Relaxed structures: Co2Ni2Si7Ge

One point defect at a time was put into Co2Ni2Si7Ge: Si vacancy (site 3 of 5); B interstitial. The perfect cell has 24 atoms. Its lattice was held, and the atoms relaxed.

A neutral Si vacancy (site 3 of 5) in Co2Ni2Si7Ge (Fmm2), 24-atom cell, relaxed in PBE:
23
Lattice="0 3.833 5.4506 0 -3.833 5.4506 7.6609 0 0" pbc="T T T"
Ni 3.83 -0.014 0.023
Si 1.891 -0.006 1.391
Si 5.77 -0.006 1.391
Co 1.854 -1.916 2.781
Co 5.807 -1.916 2.781
Si 0 1.916 4.017
Si 3.83 1.916 4.046
Si 3.83 -1.916 4.131
Si 1.93 0.016 4.065
Si 5.731 0.016 4.065
Ni 0 0.051 5.389
Ni 0 3.782 5.389
Ni 3.83 0.014 5.473
Ge 0 -1.916 6.748
Si 3.83 -1.916 6.828
Si 1.891 0.006 6.841
Si 5.77 0.006 6.841
Si 0 1.916 6.838
Ge 3.83 1.916 6.906
Co 1.961 -1.916 8.169
Co 5.7 -1.916 8.169
Si 1.93 -0.016 9.515
Si 5.731 -0.016 9.515

A neutral B interstitial in Co2Ni2Si7Ge (Fmm2), 24-atom cell, relaxed in PBE:
25
Lattice="0 3.833 5.4506 0 -3.833 5.4506 7.6609 0 0" pbc="T T T"
Si 1.966 0.043 1.378
Si 5.812 0.005 1.485
Co 5.725 -1.916 2.84
Co 2.037 1.916 2.798
Co 5.817 1.916 2.845
Si 3.458 -1.916 3.832
Si 0.001 -1.916 4.078
Si 1.92 0.018 4.071
Si 5.873 0.008 4.149
Si 0.084 1.916 4.134
Si 3.909 1.916 4.101
B 4.979 -1.916 4.893
Ni 3.93 -3.736 5.448
Ni 3.93 -0.097 5.448
Ni 0.073 0.022 5.474
Ni 0.073 3.811 5.474
Si 1.966 -0.043 6.828
Ge 3.829 1.916 6.752
Si 7.57 1.916 6.836
Ge 0.067 -1.916 6.873
Si 3.969 -1.916 6.945
Si 5.812 -0.005 6.935
Co 1.761 1.916 8.077
Si 1.92 -0.018 9.521
Si 5.873 -0.008 9.6
